Trigonal Y3PS2 from first principles

The starting structure is a calculated one from the Open Quantum Materials Database.

How was it computed?
r2SCAN: meta-GGA DFT (our DFT code), gave the structure
PBEsol: plane-wave DFT (our DFT code), relaxed for itself

Computing times, on virtual CPUs of a shared AMD EPYC server
Method | k-points | One run
r2SCAN (our DFT code) | 11×11×4 | 34 s on 1 CPU
PBEsol (our DFT code) | 11×11×4 | 18 s on 1 CPU
MS2 (VASP) | 11×11×4 | not given
HSE06 (our DFT code) | 9×9×3 | 48 s on 2 CPUs
One run is the wall time to compute the 6-atom cell from scratch, at fixed geometry with those k-points, plus any analysis of its bands, orbitals and charges, which differs between methods.

The formation energy's elemental references include orthorhombic P and the S8 molecule. The plasma energy is the unscreened one, from the bands' slopes on the Fermi surface, which was sampled on a fine grid of its own, and not on the k-mesh. It is not the plasmon's energy, which is shifted by transitions between bands. Among metals that have been measured, Drude fits to optical data mostly come within 10% of such values for simple and noble metals. They are up to about 40% lower for transition metals and their compounds, and lower still for strongly correlated ones. The mean over directions is a root mean square. The resistivity is only the part that phonons cause in a perfect, ordered crystal, by the Boltzmann equation with harmonic phonons and no thermal expansion. In tests, half of 74 compounds measured 1.1 to 2 times r2SCAN's value, or 1.2 to 2.1 times PBEsol's, in part from their defects. A quarter measured more, carbides often several times as much, and a few about a third less than was computed. The mean over directions is the inverse of the mean conductivity, and is near a polycrystal's value.

Where are the atoms?
data_Y3PS2
_symmetry_space_group_name_H-M 'P-3m1'
_symmetry_Int_Tables_number 164
_cell_length_a 3.947
_cell_length_b 3.947
_cell_length_c 9.663
_cell_angle_alpha 90
_cell_angle_beta 90
_cell_angle_gamma 120
loop_
_atom_site_label
_atom_site_fract_x
_atom_site_fract_y
_atom_site_fract_z
P1 0 0 0.5
S1 0.6667 0.3333 0.1639
Y1 0 0 0
Y2 0.3333 0.6667 0.3374

What is known of its stability?
At 0 K, r2SCAN finds no imaginary vibration in a supercell of 192 atoms.

What does the calculation predict?
Method | Formation energy (eV/atom) | Volume per atom (Å³) | Resistivity from phonons at 300 K (mean over directions), in μΩ cm | Drude plasma energy (mean over directions), in eV
r2SCAN | −2.212 | 21.73 | 20.3 | 5.68
PBEsol | −2.041 | 20.93 | 18.2 | 5.64

It has no band gap in r2SCAN, and the states at the Fermi level are mainly Y d. It has none in HSE06 either.